Relaxed structures: GaS

In GaS, one Ga atom in 14 was replaced by Li, Fe or Ni. All runs used one cell of 28 atoms, in which the atoms and the lattice relaxed.

Li substituting for Ga in GaS (R-3m), 1 in 14, relaxed in r2SCAN+rVV10:
{"group": "R3", "cell": {"a": 9.615, "c": 22.713}, "sites": [["Ga", "3a", 0, 0, 0.5538], ["Ga", "9b", 0.0423, 0.8012, 0.1485], ["Ga", "9b", 0.0445, 0.8023, 0.0421], ["Ga", "9b", 0.1361, 0.4164, 0.3733], ["Ga", "9b", 0.1501, 0.4323, 0.4806], ["Li", "3a", 0, 0, 0.3034], ["S", "3a", 0, 0, 0.1927], ["S", "3a", 0, 0, 0.6618], ["S", "9b", 0.0489, 0.8137, 0.8626], ["S", "9b", 0.0497, 0.7946, 0.3272], ["S", "9b", 0.131, 0.4163, 0.1972], ["S", "9b", 0.1418, 0.4342, 0.6647]]}

Li substituting for Ga in GaS (R-3m), 1 in 14, relaxed in rVV10:
{"group": "R3", "cell": {"a": 9.794, "c": 22.913}, "sites": [["Ga", "3a", 0, 0, 0.9812], ["Ga", "9b", 0.0426, 0.8011, 0.5771], ["Ga", "9b", 0.0456, 0.8024, 0.4699], ["Ga", "9b", 0.1358, 0.4145, 0.8015], ["Ga", "9b", 0.1499, 0.4311, 0.9095], ["Li", "3a", 0, 0, 0.7331], ["S", "3a", 0, 0, 0.091], ["S", "3a", 0, 0, 0.6216], ["S", "9b", 0.0491, 0.7951, 0.7544], ["S", "9b", 0.0495, 0.8141, 0.2917], ["S", "9b", 0.13, 0.4149, 0.6277], ["S", "9b", 0.1419, 0.4338, 0.0926]]}

Fe substituting for Ga in GaS (R-3m), 1 in 14, spin-polarized, relaxed in r2SCAN+rVV10:
{"group": "R3", "cell": {"a": 9.522, "c": 23.151}, "sites": [["Fe", "3a", 0, 0, 0.3649], ["Ga", "3a", 0, 0, 0.4751], ["Ga", "9b", 0.0462, 0.8109, 0.0438], ["Ga", "9b", 0.0477, 0.81, 0.1488], ["Ga", "9b", 0.1423, 0.429, 0.482], ["Ga", "9b", 0.1424, 0.4315, 0.3771], ["S", "3a", 0, 0, 0.195], ["S", "3a", 0, 0, 0.6634], ["S", "9b", 0.0469, 0.8089, 0.8611], ["S", "9b", 0.0494, 0.8047, 0.3314], ["S", "9b", 0.1422, 0.4293, 0.6638], ["S", "9b", 0.1444, 0.4306, 0.1926]]}

Fe substituting for Ga in GaS (R-3m), 1 in 14, spin-polarized, relaxed in rVV10 (doubtful):
{"group": "R3", "cell": {"a": 9.729, "c": 22.883}, "sites": [["Fe", "3a", 0, 0, 0.6366], ["Ga", "3a", 0, 0, 0.5273], ["Ga", "9b", 0.0434, 0.2327, 0.2913], ["Ga", "9b", 0.0454, 0.2344, 0.1835], ["Ga", "9b", 0.1441, 0.7116, 0.5167], ["Ga", "9b", 0.1444, 0.711, 0.6244], ["S", "3a", 0, 0, 0.3406], ["S", "3a", 0, 0, 0.8007], ["S", "9b", 0.0451, 0.2377, 0.0053], ["S", "9b", 0.0467, 0.2335, 0.4751], ["S", "9b", 0.1415, 0.7152, 0.3329], ["S", "9b", 0.1415, 0.7135, 0.8024]]}

Ni substituting for Ga in GaS (R-3m), 1 in 14, spin-polarized, relaxed in r2SCAN+rVV10:
{"group": "R3", "cell": {"a": 9.533, "c": 22.85}, "sites": [["Ga", "3a", 0, 0, 0.2428], ["Ga", "9b", 0.0436, 0.2318, 0.0051], ["Ga", "9b", 0.0445, 0.2312, 0.8992], ["Ga", "9b", 0.1443, 0.7099, 0.3379], ["Ga", "9b", 0.1446, 0.7085, 0.2321], ["Ni", "3a", 0, 0, 0.3472], ["S", "3a", 0, 0, 0.0548], ["S", "3a", 0, 0, 0.5149], ["S", "9b", 0.0443, 0.2381, 0.7184], ["S", "9b", 0.0465, 0.2331, 0.1934], ["S", "9b", 0.1414, 0.7134, 0.5176], ["S", "9b", 0.1432, 0.714, 0.0431]]}

Ni substituting for Ga in GaS (R-3m), 1 in 14, spin-polarized, relaxed in rVV10:
{"group": "R3", "cell": {"a": 9.719, "c": 22.832}, "sites": [["Ga", "3a", 0, 0, 0.2423], ["Ga", "9b", 0.0451, 0.2334, 0.0059], ["Ga", "9b", 0.0451, 0.2327, 0.8981], ["Ga", "9b", 0.1435, 0.7108, 0.3391], ["Ga", "9b", 0.1443, 0.7098, 0.2313], ["Ni", "3a", 0, 0, 0.3484], ["S", "3a", 0, 0, 0.0556], ["S", "3a", 0, 0, 0.5142], ["S", "9b", 0.0448, 0.2384, 0.7198], ["S", "9b", 0.0465, 0.2325, 0.1909], ["S", "9b", 0.1416, 0.7139, 0.5162], ["S", "9b", 0.1446, 0.7138, 0.0453]]}
